Relaxed structures: Al2SbBi

In Al2SbBi, every Sb atom was replaced by P or As. Each began in the structure of Al2SbBi, and the atoms and the lattice relaxed within its symmetry.

Al2SbBi (R3m), relaxed in PBEsol (GPAW):
{"group": "R3m", "cell": {"a": 4.417, "c": 21.651}, "sites": [["Al", "3a", 0, 0, 0.0019], ["Al", "3a", 0, 0, 0.498], ["Bi", "3a", 0, 0, 0.8753], ["Sb", "3a", 0, 0, 0.3747]]}

Al2SbBi (R3m), relaxed in PBE (VASP):
{"group": "R3m", "cell": {"a": 4.48, "c": 21.968}, "sites": [["Al", "3a", 0, 0, 0.0021], ["Al", "3a", 0, 0, 0.4979], ["Bi", "3a", 0, 0, 0.8753], ["Sb", "3a", 0, 0, 0.3748]]}

Al2SbBi (R3m), relaxed in r2SCAN (VASP):
{"group": "R3m", "cell": {"a": 4.44, "c": 21.77}, "sites": [["Al", "3a", 0, 0, 0.002], ["Al", "3a", 0, 0, 0.498], ["Bi", "3a", 0, 0, 0.8753], ["Sb", "3a", 0, 0, 0.3748]]}

Al2PBi (R3m), relaxed in PBEsol (GPAW):
{"group": "R3m", "cell": {"a": 4.16, "c": 20.58}, "sites": [["Al", "3a", 0, 0, 0.0093], ["Al", "3a", 0, 0, 0.4896], ["Bi", "3a", 0, 0, 0.8769], ["P", "3a", 0, 0, 0.3742]]}

Al2AsBi (R3m), relaxed in PBEsol (GPAW):
{"group": "R3m", "cell": {"a": 4.246, "c": 20.909}, "sites": [["Al", "3a", 0, 0, 0.5075], ["Al", "3a", 0, 0, 0.9931], ["As", "3a", 0, 0, 0.6257], ["Bi", "3a", 0, 0, 0.1237]]}

Al2AsBi (R3m), relaxed in r2SCAN (VASP):
{"group": "R3m", "cell": {"a": 4.255, "c": 20.966}, "sites": [["Al", "3a", 0, 0, 0.007], ["Al", "3a", 0, 0, 0.4923], ["As", "3a", 0, 0, 0.3746], ["Bi", "3a", 0, 0, 0.8762]]}

Al2AsBi (R3m), held on the lattice of Al2SbBi, relaxed in PBEsol (GPAW):
{"group": "R3m", "cell": {"a": 4.417, "c": 21.645}, "sites": [["Al", "3a", 0, 0, 0.0066], ["Al", "3a", 0, 0, 0.4929], ["As", "3a", 0, 0, 0.3753], ["Bi", "3a", 0, 0, 0.8752]]}

Al2AsBi (R3m), held on the lattice of Al2SbBi, relaxed in PBE (CP2K):
{"group": "R3m", "cell": {"a": 4.477, "c": 21.937}, "sites": [["Al", "3a", 0, 0, 0.0066], ["Al", "3a", 0, 0, 0.493], ["As", "3a", 0, 0, 0.3756], ["Bi", "3a", 0, 0, 0.8749]]}
